Relaxed structures: Cu2CdSiS4

In Cu2CdSiS4, one S atom in 16 (site 1 of 3) was replaced by Cl, As or Se. All runs used one cell of 32 atoms, in which the atoms and the lattice relaxed.

Cu2CdSiS4 (Pmn21), relaxed in r2SCAN:
{"group": "Pmn2_1", "cell": {"a": 7.61, "b": 6.44, "c": 6.239}, "sites": [["Cd", "2a", 0, 0.3468, 0.4968], ["Cu", "4b", 0.2483, 0.1752, 0], ["S", "2a", 0, 0.359, 0.9042], ["S", "2a", 0, 0.7087, 0.3361], ["S", "4b", 0.2238, 0.8406, 0.8654], ["Si", "2a", 0, 0.6809, 0.9934]]}

Cu2CdSiS4 (Pmn21), relaxed in r2SCAN+D3(BJ):
{"group": "Pmn2_1", "cell": {"a": 7.569, "b": 6.396, "c": 6.208}, "sites": [["Cd", "2a", 0, 0.3464, 0.4972], ["Cu", "4b", 0.2483, 0.1756, 0.0002], ["S", "2a", 0, 0.358, 0.9041], ["S", "2a", 0, 0.7091, 0.3364], ["S", "4b", 0.2242, 0.841, 0.8649], ["Si", "2a", 0, 0.6809, 0.9934]]}

Cl substituting for S (site 1 of 3) in Cu2CdSiS4 (Pmn21), 1 in 16, relaxed in r2SCAN:
32
Lattice="0 6.4444 6.2271 0 -6.4763 6.2607 7.8145 -0.0159 6.2439" pbc="T T T"
Cu 1.973 1.127 3.129
Cd 0 -2.225 3.158
S 2.195 -1.042 3.947
S 0 1.792 4.126
Cu 2.545 -0.686 6.112
Cu 5.86 -1.206 6.235
Cd 3.916 2.092 6.24
Si 0 -4.631 6.285
Si 0 2.037 6.264
S 0 4.126 6.765
Cl 0 -2.57 6.88
S 1.738 -5.512 7.11
S 6.076 0.949 7.094
S 3.946 -1.992 7.24
S 1.704 1.08 7.151
Si 3.908 -2.083 9.396
Cu 5.842 1.111 9.373
Cu 1.986 1.156 9.428
Si 3.907 4.377 9.379
Cd 0 -2.218 9.702
S 3.887 -4.163 9.949
S 3.928 2.297 9.932
S 5.619 -1.058 10.191
S 2.208 -1.036 10.182
S 5.607 5.425 10.165
S 0 1.802 10.394
Cu 5.269 -0.702 12.356
Cu 1.955 -1.222 12.479
Cd 3.898 2.076 12.484
S 6.111 1.064 13.395
S 3.868 -2.008 13.484
Cu 5.829 1.14 15.672

Cl substituting for S (site 1 of 3) in Cu2CdSiS4 (Pmn21), 1 in 16, relaxed in PBEsol:
32
Lattice="0 6.3953 6.1817 0 -6.4331 6.2214 7.7338 -0.0189 6.2016" pbc="T T T"
Cd 0 -2.222 3.138
Cu 1.95 1.116 3.103
S 2.153 -1.019 3.924
S 0 1.775 4.078
Cu 2.528 -0.678 6.066
Cu 5.8 -1.194 6.192
Si 0 2.03 6.224
Cd 3.87 2.07 6.187
Si 0 -4.596 6.251
S 0 4.122 6.731
Cl 0 -2.535 6.847
S 1.743 -5.488 7.073
S 5.991 0.927 7.053
S 1.698 1.06 7.119
S 3.91 -1.989 7.171
Si 3.868 -2.076 9.333
Cu 5.784 1.097 9.305
Si 3.865 4.338 9.313
Cu 1.965 1.14 9.371
Cd 0 -2.22 9.625
S 3.845 -4.163 9.885
S 3.889 2.251 9.865
S 2.165 -1.02 10.124
S 5.581 -1.038 10.126
S 5.569 5.395 10.104
S 0 1.787 10.305
Cu 5.206 -0.697 12.268
Cu 1.934 -1.213 12.394
Cd 3.864 2.051 12.389
S 6.036 1.041 13.321
S 3.824 -2.008 13.372
Cu 5.769 1.121 15.572

Cl substituting for S (site 1 of 3) in Cu2CdSiS4 (Pmn21), 1 in 16, relaxed in r2SCAN+D3(BJ):
32
Lattice="0 6.3822 6.1974 0 -6.4082 6.2249 7.784 -0.013 6.2112" pbc="T T T"
Cd 0 -2.197 3.129
Cu 1.961 1.125 3.114
S 2.176 -1.036 3.926
S 0 1.775 4.103
Cu 2.518 -0.695 6.084
Si 0 -4.562 6.248
Cu 5.834 -1.188 6.204
Si 0 2.023 6.233
Cd 3.892 2.055 6.211
S 0 4.104 6.732
Cl 0 -2.496 6.823
S 1.73 -5.44 7.075
S 6.053 0.955 7.061
S 1.69 1.064 7.122
S 3.933 -1.974 7.201
Si 3.896 -2.061 9.348
Cu 5.823 1.112 9.325
Si 3.888 4.334 9.334
Cu 1.977 1.152 9.383
Cd 0 -2.182 9.616
S 3.871 -4.131 9.899
S 3.913 2.264 9.885
S 2.2 -1.023 10.133
S 5.608 -1.049 10.138
S 5.584 5.372 10.119
S 0 1.79 10.335
Cu 5.266 -0.708 12.295
Cu 1.95 -1.201 12.415
Cd 3.892 2.042 12.422
S 6.094 1.051 13.333
S 3.85 -1.987 13.412
Cu 5.807 1.139 15.594

As substituting for S (site 1 of 3) in Cu2CdSiS4 (Pmn21), 1 in 16, spin-polarized, relaxed in r2SCAN:
32
Lattice="0 6.5129 6.2816 0 -6.4908 6.2586 7.5873 0.0111 6.2701" pbc="T T T"
Cu 1.903 1.153 3.124
Cd 0 -2.319 3.206
S 2.099 -1.021 3.929
S 0 1.902 4.193
Cu 1.971 -1.031 6.223
Si 0 -4.431 6.295
Cu 5.698 -1.157 6.296
Si 0 2.092 6.319
Cd 3.839 2.264 6.286
As 0 -2.197 6.829
S 0 4.16 6.914
S 1.7 -5.499 7.103
S 5.887 1.002 7.115
S 1.72 1.09 7.131
S 3.777 -1.909 7.302
Cd 0 -2.262 9.38
Cu 1.928 1.129 9.414
Cu 5.684 1.164 9.394
Si 3.771 -2.058 9.456
Si 3.816 4.444 9.468
S 3.79 -4.139 10.002
S 3.797 2.363 10.014
S 5.489 -1.01 10.199
S 2.1 -1.021 10.281
S 5.487 5.481 10.292
S 0 1.845 10.42
Cu 5.616 -1.02 12.493
Cu 1.889 -1.146 12.566
Cd 3.748 2.275 12.556
S 5.868 1.101 13.401
S 3.81 -1.898 13.572
Cu 5.659 1.14 15.684

As substituting for S (site 1 of 3) in Cu2CdSiS4 (Pmn21), 1 in 16, spin-polarized, relaxed in PBEsol:
32
Lattice="0 6.4625 6.2359 0 -6.4384 6.2108 7.5184 0.0121 6.2234" pbc="T T T"
Cu 1.886 1.143 3.101
Cd 0 -2.305 3.185
S 2.067 -0.997 3.908
S 0 1.883 4.14
Cu 5.65 -1.144 6.249
Cu 1.977 -1.003 6.169
Cd 3.808 2.249 6.237
Si 0 -4.38 6.251
Si 0 2.079 6.274
As 0 -2.141 6.769
S 0 4.152 6.873
S 1.696 -5.468 7.059
S 5.823 0.983 7.072
S 1.72 1.069 7.09
S 3.748 -1.893 7.229
Cd 0 -2.249 9.301
Cu 1.912 1.116 9.346
Cu 5.632 1.155 9.324
Si 3.736 -2.047 9.388
Si 3.782 4.403 9.4
S 3.757 -4.136 9.931
S 3.762 2.314 9.943
S 5.452 -0.985 10.131
S 2.062 -1.002 10.214
S 5.456 5.448 10.226
S 0 1.825 10.325
Cu 5.542 -0.991 12.392
Cu 1.868 -1.132 12.472
Cd 3.71 2.261 12.46
S 5.798 1.081 13.313
S 3.77 -1.881 13.452
Cu 5.607 1.128 15.569

As substituting for S (site 1 of 3) in Cu2CdSiS4 (Pmn21), 1 in 16, spin-polarized, relaxed in r2SCAN+D3(BJ):
32
Lattice="0 6.4702 6.2519 0 -6.4475 6.2284 7.5422 0.0113 6.2401" pbc="T T T"
Cu 1.892 1.15 3.108
Cd 0 -2.307 3.192
S 2.083 -1.009 3.91
S 0 1.888 4.171
Cu 1.965 -1.02 6.187
Si 0 -4.4 6.264
Cu 5.665 -1.151 6.266
Si 0 2.079 6.291
Cd 3.817 2.248 6.253
As 0 -2.175 6.794
S 0 4.139 6.885
S 1.692 -5.466 7.072
S 5.85 0.993 7.084
S 1.713 1.081 7.101
S 3.754 -1.895 7.266
Cd 0 -2.245 9.333
Cu 5.65 1.162 9.348
Si 3.748 -2.044 9.411
Cu 1.92 1.121 9.368
Si 3.794 4.415 9.423
S 3.768 -4.117 9.954
S 3.774 2.341 9.966
S 2.083 -1.013 10.236
S 5.459 -0.998 10.151
S 5.46 5.446 10.248
S 0 1.825 10.369
Cu 5.578 -1.009 12.428
Cu 1.877 -1.14 12.506
Cd 3.725 2.259 12.493
S 5.829 1.092 13.341
S 3.788 -1.883 13.506
Cu 5.623 1.133 15.608

Se substituting for S (site 1 of 3) in Cu2CdSiS4 (Pmn21), 1 in 16, relaxed in r2SCAN:
32
Lattice="0 6.482 6.2548 0 -6.4774 6.25 7.6281 0.0023 6.2524" pbc="T T T"
Cu 1.921 1.137 3.122
Cd 0 -2.269 3.163
S 2.109 -1.03 3.944
S 0 1.876 4.16
Cu 2.013 -1.041 6.215
Si 0 -4.47 6.28
Cu 5.742 -1.152 6.259
Si 0 2.066 6.298
Cd 3.836 2.249 6.268
Se 0 -2.266 6.855
S 0 4.14 6.862
S 1.711 -5.478 7.089
S 5.917 1.002 7.091
S 1.719 1.062 7.101
S 3.83 -1.906 7.277
Si 3.812 -2.066 9.417
Cu 1.93 1.131 9.383
Cu 5.707 1.139 9.374
Si 3.817 4.413 9.419
Cd 0 -2.246 9.475
S 3.81 -4.144 9.975
S 3.818 2.336 9.977
S 2.122 -1.026 10.23
S 5.519 -1.028 10.196
S 5.506 5.454 10.233
S 0 1.861 10.392
Cu 1.886 -1.15 12.512
Cu 5.615 -1.039 12.467
Cd 3.792 2.251 12.521
S 5.909 1.064 13.353
S 3.798 -1.904 13.529
Cu 5.698 1.133 15.636

Se substituting for S (site 1 of 3) in Cu2CdSiS4 (Pmn21), 1 in 16, relaxed in PBEsol:
32
Lattice="0 6.4299 6.2068 0 -6.4262 6.2029 7.5632 0.0019 6.2048" pbc="T T T"
Cd 0 -2.257 3.138
Cu 1.905 1.127 3.098
S 2.076 -1.008 3.92
S 0 1.852 4.108
Si 0 -4.428 6.235
Cu 5.695 -1.14 6.213
Cu 1.997 -1.031 6.166
Cd 3.804 2.235 6.217
Si 0 2.053 6.252
Se 0 -2.22 6.804
S 0 4.133 6.814
S 1.711 -5.446 7.044
S 5.852 0.982 7.046
S 1.721 1.041 7.057
S 3.799 -1.887 7.201
Si 3.778 -2.055 9.347
Cu 1.914 1.119 9.313
Cu 5.658 1.129 9.303
Si 3.785 4.373 9.349
Cd 0 -2.237 9.402
S 3.778 -4.14 9.902
S 3.785 2.288 9.904
S 5.487 -1.006 10.125
S 2.087 -1.006 10.162
S 5.476 5.422 10.164
S 0 1.84 10.292
Cu 1.868 -1.138 12.417
Cu 5.567 -1.029 12.371
Cd 3.759 2.237 12.422
S 5.843 1.043 13.261
S 3.764 -1.885 13.406
Cu 5.649 1.121 15.518

Se substituting for S (site 1 of 3) in Cu2CdSiS4 (Pmn21), 1 in 16, relaxed in r2SCAN+D3(BJ):
32
Lattice="0 6.4371 6.2241 0 -6.4328 6.2196 7.5854 0.0021 6.2218" pbc="T T T"
Cd 0 -2.253 3.145
Cu 1.91 1.131 3.105
S 2.093 -1.02 3.926
S 0 1.858 4.138
Cu 5.71 -1.146 6.227
Cu 2.001 -1.036 6.183
Cd 3.815 2.23 6.235
Si 0 -4.438 6.251
Si 0 2.051 6.268
Se 0 -2.243 6.823
S 0 4.118 6.828
S 1.704 -5.443 7.058
S 5.881 0.992 7.06
S 1.713 1.052 7.07
S 3.809 -1.891 7.239
Cu 1.92 1.125 9.336
Cu 5.675 1.133 9.327
Cd 0 -2.229 9.43
Si 3.79 -2.052 9.371
Si 3.795 4.383 9.373
S 3.788 -4.122 9.926
S 3.797 2.313 9.929
S 5.492 -1.018 10.148
S 2.108 -1.015 10.183
S 5.477 5.42 10.185
S 0 1.845 10.339
Cu 1.875 -1.144 12.449
Cu 5.584 -1.034 12.404
Cd 3.77 2.233 12.457
S 5.872 1.054 13.292
S 3.777 -1.888 13.461
Cu 5.665 1.128 15.558
